Computed properties of Mo2Mn2FeCoGa2 (P-4m2)

Mo2Mn2FeCoGa2 was built from MoMnFeGa (F-43m) by making a 1 + 1 superlattice of Fe and Co (001) planes.

Method
PBEsol: plane-wave DFT (VASP), gave the structure
MACE-MPA-0: machine-learned potential, relaxed for itself
r2SCAN: meta-GGA DFT (VASP), relaxed for itself

Computing times, on virtual CPUs of a shared Intel Xeon server
Method | k-points | One run
PBEsol (VASP) | 9×9×6 | not given
r2SCAN (VASP) | 9×9×6 | not given
OFR2 (VASP) | 9×9×6 | not given
MACE-MPA-0 | n/a | under 1 s on 1 CPU
PBEsol+DMFT (w2dynamics) | 12×12×8 | 17 min on 16 CPUs
One run is the wall time to compute the 8-atom cell from scratch, at fixed geometry with those k-points, plus any analysis of its bands, orbitals and charges, which differs between methods. DMFT's k-points and times are for primitive cells, which can have fewer atoms, and one run covers its bands and all the iterations of its loop.

The properties listed below are for a state with no moment on Co, Fe or Mn. Bulk Mo2Mn2FeCoGa2 (1 + 1 superlattice) was computed without spin, since parallel spins gain little or nothing in it. At its relaxed geometry under PBEsol, an antiparallel start keeps its moments and ends about 5 meV per magnetic atom lower, which may be the k-mesh's error, so whether it is magnetic is left open. The formation energy's elemental references include antiferromagnetic fcc Mn. Optical values are for the mean permittivity over polarisations, from direct transitions, broadened by 0.1 eV or more, and lack excitons, local fields and phonons. They have a k-mesh of their own (14×14×10), which can leave them a few per cent off. Free electrons have Gaussian fillings of 0.2 eV here, and an assumed damping of 0.1 eV. In tests on known metals, the reflectance of orange or red light was typically 5 points off, but up to 30 in coloured ones such as copper and gold. In tests on known crystals, the index and extinction at 193 nm were typically 0.1 off, and at times 0.6.

Structure
The crystal is tetragonal (P-4m2). Its primitive cell in POSCAR format:
Mo2Mn2FeCoGa2
1.0
4.0911 0 0
0 4.0911 0
0 0 5.8235
Mn Co Fe Ga Mo
2 1 1 2 2
Direct
0.5 0 0.25
0 0.5 0.75
0 0.5 0.25
0.5 0 0.75
0.5 0.5 0.0036
0 0 0.4964
0 0 0.9953
0.5 0.5 0.5047

Stability
At 0 K, MACE-MPA-0 finds no imaginary vibration in a supercell of 64 atoms.

Properties
Formation energy (eV/atom): PBEsol gives −0.113, MACE-MPA-0 gives −0.099, r2SCAN gives 0.090
Volume per atom (Å³): PBEsol gives 12.18, MACE-MPA-0 gives 12.93, r2SCAN gives 12.35
Reflectance at 589 nm (%): PBEsol gives 62.2, r2SCAN gives 60.6
Refractive index at 589 nm: PBEsol gives 5.74, r2SCAN gives 5.67
Extinction coefficient at 193 nm: PBEsol gives 2.10, r2SCAN gives 2.00
Bulk modulus (GPa): MACE-MPA-0 gives 191

It has no band gap in PBEsol, and the states at the Fermi level are mainly Co d, Mo d and Mn d. In GPAW, PBEsol gives a refractive index at 589 nm of 5.25. The hybrid HSE06 in the program VASP has no result, as it failed a test of convergence. Dynamical mean-field theory (PBEsol+DMFT in w2dynamics; U = 7.3 eV and J = 0.88 eV on Co d; U = 6.6 eV and J = 0.82 eV on Fe d; U = 6 eV and J = 0.76 eV on Mn d; U = 3.2 eV and J = 0.53 eV on Mo d) describes the paramagnet at 600 K. Such results depend on U and J. The paramagnet is a Fermi liquid. It has a mass enhancement of 1.6 and no large unscreened d moment.